Monoclinic Sb6S2Se3Te4 from first principles

The starting structure is that of Sb2Te3 (R-3m), with 2/9 of the Te replaced by S and 1/3 of the Te replaced by Se in one ordered arrangement.

Structure relaxed by PBE+D3(BJ) in the program VASP. Relaxed separately: the machine-learned potential PET-OMat-S+D3(BJ).

Computing times, on virtual CPUs of a shared server
Method | k-points | One run
PBE+D3(BJ) (VASP) | 7×3×3 | 4.2 min on 2 CPUs
PET-OMat-S+D3(BJ) | n/a | under 1 s on 1 CPU
One run is the wall time to compute the 15-atom cell from scratch, at fixed geometry with those k-points, plus any analysis of its bands, orbitals and charges, which differs between methods.

The formation energy's elemental references include the S8 molecule.

data_Sb6S2Se3Te4
_symmetry_space_group_name_H-M 'Cm'
_symmetry_Int_Tables_number 8
_cell_length_a 21.26
_cell_length_b 4.105
_cell_length_c 9.843
_cell_angle_alpha 90
_cell_angle_beta 102.99
_cell_angle_gamma 90
loop_
_atom_site_label
_atom_site_fract_x
_atom_site_fract_y
_atom_site_fract_z
S1 0.9969 0 0.9933
S2 0.3341 0 0.9962
Se1 0.7418 0 0.6403
Se2 0.9306 0 0.3396
Se3 0.0739 0 0.6601
Sb1 0.8042 0 0.1829
Sb2 0.8671 0 0.8119
Sb3 0.128 0 0.2055
Sb4 0.2043 0 0.8022
Sb5 0.462 0 0.1713
Sb6 0.5332 0 0.8177
Te1 0.2632 0 0.3669
Te2 0.4037 0 0.6243
Te3 0.5888 0 0.385
Te4 0.6681 0 0.0028

Formation energy (eV/atom): PBE+D3(BJ) gives −0.212, PET-OMat-S+D3(BJ) gives −0.213
Volume per atom (Å³): PBE+D3(BJ) gives 27.90, PET-OMat-S+D3(BJ) gives 28.19
Bulk modulus (GPa): PET-OMat-S+D3(BJ) gives 31

At 0 K, PET-OMat-S+D3(BJ) finds it unstable, with imaginary vibration in a supercell of 60 atoms (down to 29i cm⁻¹).